Relaxed structures: HfNbO4

Hydrostatic pressure was applied to HfNbO4. The atoms and the lattice relaxed at each pressure.

HfNbO4 (P-4m2), at 1.5 GPa, relaxed in PBE (VASP):
{"group": "P-4m2", "cell": {"a": 3.571, "c": 5.123}, "sites": [["Hf", "1c", 0.5, 0.5, 0.5], ["Nb", "1a", 0, 0, 0], ["O", "2g", 0, 0.5, 0.1933], ["O", "2g", 0, 0.5, 0.7007]]}

HfNbO4 (P-4m2), at 3 GPa, relaxed in PBE (VASP):
{"group": "P-4m2", "cell": {"a": 3.564, "c": 5.102}, "sites": [["Hf", "1c", 0.5, 0.5, 0.5], ["Nb", "1a", 0, 0, 0], ["O", "2g", 0, 0.5, 0.1951], ["O", "2g", 0, 0.5, 0.7026]]}

HfNbO4 (P-4m2), at 6 GPa, relaxed in PBE (VASP):
{"group": "P-4m2", "cell": {"a": 3.552, "c": 5.062}, "sites": [["Hf", "1c", 0.5, 0.5, 0.5], ["Nb", "1a", 0, 0, 0], ["O", "2g", 0, 0.5, 0.1989], ["O", "2g", 0, 0.5, 0.7064]]}
